Relaxed structures: TiO2

In TiO2, one O atom in 16 was replaced by H or F. All runs used one cell of 24 atoms, in which the atoms and the lattice relaxed.

H substituting for O in TiO2 (P42/mnm), 1 in 16, spin-polarized, relaxed in r2SCAN:
{"group": "Imm2", "cell": {"a": 6.48, "b": 11.829, "c": 6.562}, "sites": [["H", "2a", 0, 0, 0.6951], ["O", "2a", 0, 0, 0.313], ["O", "2b", 0, 0.5, 0.3012], ["O", "2b", 0, 0.5, 0.6998], ["O", "4d", 0, 0.2487, 0.3008], ["O", "4d", 0, 0.25, 0.6967], ["O", "8e", 0.1946, 0.1231, 0.9967], ["O", "8e", 0.1976, 0.3751, 0.003], ["Ti", "2a", 0, 0, 0.0268], ["Ti", "2b", 0, 0.5, 0.0044], ["Ti", "4d", 0, 0.1352, 0.4911], ["Ti", "4d", 0, 0.2501, 0.9912], ["Ti", "4d", 0, 0.3797, 0.5006]]}

H substituting for O in TiO2 (P42/mnm), 1 in 16, spin-polarized, relaxed in PBEsol (doubtful):
{"group": "Imm2", "cell": {"a": 6.47, "b": 11.774, "c": 6.546}, "sites": [["H", "2a", 0, 0, 0.6978], ["O", "2a", 0, 0, 0.3139], ["O", "2b", 0, 0.5, 0.3028], ["O", "2b", 0, 0.5, 0.6991], ["O", "4d", 0, 0.2501, 0.3012], ["O", "4d", 0, 0.2508, 0.6959], ["O", "8e", 0.1949, 0.1233, 0.997], ["O", "8e", 0.1982, 0.3752, 0.0031], ["Ti", "2a", 0, 0, 0.0245], ["Ti", "2b", 0, 0.5, 0.0046], ["Ti", "4d", 0, 0.1351, 0.4897], ["Ti", "4d", 0, 0.2499, 0.9909], ["Ti", "4d", 0, 0.3793, 0.501]]}

H substituting for O in TiO2 (P42/mnm), 1 in 16, spin-polarized, relaxed in r2SCAN+D3(BJ)-ATM:
{"group": "Imm2", "cell": {"a": 6.467, "b": 11.818, "c": 6.543}, "sites": [["H", "2a", 0, 0, 0.304], ["O", "2a", 0, 0, 0.6872], ["O", "2b", 0, 0.5, 0.3005], ["O", "2b", 0, 0.5, 0.6981], ["O", "4d", 0, 0.2489, 0.699], ["O", "4d", 0, 0.2503, 0.3035], ["O", "8e", 0.1948, 0.1232, 0.0035], ["O", "8e", 0.1979, 0.3752, 0.9966], ["Ti", "2a", 0, 0, 0.9749], ["Ti", "2b", 0, 0.5, 0.9958], ["Ti", "4d", 0, 0.1349, 0.5091], ["Ti", "4d", 0, 0.2501, 0.0086], ["Ti", "4d", 0, 0.3794, 0.4994]]}

F substituting for O in TiO2 (P42/mnm), 1 in 16, spin-polarized, relaxed in r2SCAN:
{"group": "Imm2", "cell": {"a": 6.478, "b": 11.848, "c": 6.583}, "sites": [["F", "2a", 0, 0, 0.7001], ["O", "2a", 0, 0, 0.3112], ["O", "2b", 0, 0.5, 0.303], ["O", "2b", 0, 0.5, 0.698], ["O", "4d", 0, 0.2501, 0.6949], ["O", "4d", 0, 0.2504, 0.3022], ["O", "8e", 0.1949, 0.1239, 0.9998], ["O", "8e", 0.1973, 0.375, 0.0006], ["Ti", "2a", 0, 0, 0.0287], ["Ti", "2b", 0, 0.5, 0.0047], ["Ti", "4d", 0, 0.1364, 0.4882], ["Ti", "4d", 0, 0.2497, 0.9893], ["Ti", "4d", 0, 0.3796, 0.5016]]}

F substituting for O in TiO2 (P42/mnm), 1 in 16, spin-polarized, relaxed in r2SCAN+D3(BJ)-ATM:
{"group": "Imm2", "cell": {"a": 6.465, "b": 11.833, "c": 6.567}, "sites": [["F", "2a", 0, 0, 0.7003], ["O", "2a", 0, 0, 0.3111], ["O", "2b", 0, 0.5, 0.3028], ["O", "2b", 0, 0.5, 0.6982], ["O", "4d", 0, 0.2502, 0.695], ["O", "4d", 0, 0.2505, 0.3018], ["O", "8e", 0.1951, 0.1239, 0.9996], ["O", "8e", 0.1975, 0.375, 0.0008], ["Ti", "2a", 0, 0, 0.0284], ["Ti", "2b", 0, 0.5, 0.0045], ["Ti", "4d", 0, 0.1363, 0.4884], ["Ti", "4d", 0, 0.2498, 0.9898], ["Ti", "4d", 0, 0.3795, 0.5015]]}
